Relaxed structures: Ba2ZrTiO6

One point defect at a time was put into Ba2ZrTiO6: O vacancy; Ba interstitial. The perfect cell has 30 atoms. Its lattice was held, and the atoms relaxed.

A neutral O vacancy in Ba2ZrTiO6 (Fm-3m), 30-atom cell, spin-polarized, relaxed in PBEsol:
{"group": "Fmm2", "cell": {"a": 8.142, "b": 24.426, "c": 8.142}, "sites": [["Ba", "8b", 0.25, 0.25, 0.0832], ["Ba", "16e", 0.2495, 0.0858, 0.5834], ["O", "4a", 0, 0, 0.0888], ["O", "8c", 0, 0.0797, 0.3439], ["O", "8c", 0, 0.0843, 0.8246], ["O", "8c", 0, 0.165, 0.0764], ["O", "8c", 0, 0.1673, 0.59], ["O", "8c", 0, 0.2477, 0.8335], ["O", "8d", 0.2428, 0, 0.3342], ["O", "16e", 0.2432, 0.1663, 0.8333], ["Ti", "4a", 0, 0, 0.323], ["Ti", "8c", 0, 0.1672, 0.8323], ["Zr", "4a", 0, 0, 0.8414], ["Zr", "8c", 0, 0.1669, 0.3338]]}

A neutral Ba interstitial in Ba2ZrTiO6 (Fm-3m), 30-atom cell, relaxed in PBEsol:
{"group": "C2/m", "cell": {"a": 8.142, "b": 8.142, "c": 12.874, "beta": 108.43}, "sites": [["Ba", "2d", 0, 0.5, 0.5], ["Ba", "4h", 0, 0.1745, 0.5], ["Ba", "8j", 0.171, 0.2498, 0.8403], ["O", "4g", 0, 0.2566, 0], ["O", "4i", 0.0692, 0, 0.1665], ["O", "4i", 0.0841, 0, 0.6768], ["O", "4i", 0.0889, 0.5, 0.1566], ["O", "4i", 0.108, 0.5, 0.699], ["O", "4i", 0.2237, 0, 0.4977], ["O", "4i", 0.2398, 0.5, 0.9928], ["O", "8j", 0.1657, 0.2429, 0.3336], ["Ti", "2b", 0, 0.5, 0], ["Ti", "4i", 0.1564, 0, 0.319], ["Zr", "2a", 0, 0, 0], ["Zr", "4i", 0.1588, 0.5, 0.3185]]}
